Relaxed structures: Ga4P3As

In Ga4P3As, one P atom in 12 (site 1 of 3) was replaced by S, Ge or Sn. All runs used one cell of 32 atoms, in which the atoms and the lattice relaxed.

S substituting for P (site 1 of 3) in Ga4P3As (R3m), 1 in 12, relaxed in PBEsol (VASP):
{"group": "R3m", "cell": {"a": 7.809, "c": 37.99}, "sites": [["As", "3a", 0, 0, 0.9371], ["As", "9b", 0.1668, 0.3336, 0.2709], ["Ga", "3a", 0, 0, 0.0019], ["Ga", "3a", 0, 0, 0.2484], ["Ga", "3a", 0, 0, 0.5008], ["Ga", "3a", 0, 0, 0.7509], ["Ga", "9b", 0.0008, 0.5004, 0.248], ["Ga", "9b", 0.0134, 0.5067, 0.75], ["Ga", "9b", 0.1671, 0.3343, 0.3354], ["Ga", "9b", 0.1672, 0.3345, 0.8331], ["P", "3a", 0, 0, 0.1864], ["P", "3a", 0, 0, 0.6888], ["P", "9b", 0.0014, 0.5007, 0.4377], ["P", "9b", 0.1669, 0.3339, 0.0218], ["P", "9b", 0.167, 0.334, 0.5192], ["S", "3a", 0, 0, 0.4372]]}

Ge substituting for P (site 1 of 3) in Ga4P3As (R3m), 1 in 12, spin-polarized, relaxed in PBEsol (VASP):
{"group": "R3m", "cell": {"a": 7.775, "c": 38.297}, "sites": [["As", "3a", 0, 0, 0.9378], ["As", "9b", 0.1667, 0.3335, 0.2712], ["Ga", "3a", 0, 0, 0.001], ["Ga", "3a", 0, 0, 0.2477], ["Ga", "3a", 0, 0, 0.5003], ["Ga", "3a", 0, 0, 0.7507], ["Ga", "9b", 0.0002, 0.5001, 0.002], ["Ga", "9b", 0.0004, 0.5002, 0.4993], ["Ga", "9b", 0.0032, 0.5016, 0.7499], ["Ga", "9b", 0.1672, 0.3344, 0.5813], ["Ge", "3a", 0, 0, 0.4381], ["P", "3a", 0, 0, 0.1862], ["P", "3a", 0, 0, 0.6889], ["P", "9b", 0.0027, 0.5013, 0.6883], ["P", "9b", 0.1671, 0.3342, 0.7708], ["P", "9b", 0.1672, 0.3343, 0.5202]]}

Sn substituting for P (site 1 of 3) in Ga4P3As (R3m), 1 in 12, spin-polarized, relaxed in PBEsol (VASP):
{"group": "R3m", "cell": {"a": 7.808, "c": 38.558}, "sites": [["As", "3a", 0, 0, 0.4375], ["As", "9b", 0.1668, 0.3336, 0.7711], ["Ga", "3a", 0, 0, 0.0042], ["Ga", "3a", 0, 0, 0.2501], ["Ga", "3a", 0, 0, 0.4996], ["Ga", "3a", 0, 0, 0.7482], ["Ga", "9b", 0.0192, 0.5096, 0.2481], ["Ga", "9b", 0.1668, 0.3336, 0.835], ["Ga", "9b", 0.1669, 0.3337, 0.3332], ["Ga", "9b", 0.1678, 0.3355, 0.0819], ["P", "3a", 0, 0, 0.1886], ["P", "3a", 0, 0, 0.6866], ["P", "9b", 0.0003, 0.5002, 0.9377], ["P", "9b", 0.0049, 0.5025, 0.1873], ["P", "9b", 0.1684, 0.3368, 0.0211], ["Sn", "3a", 0, 0, 0.9388]]}
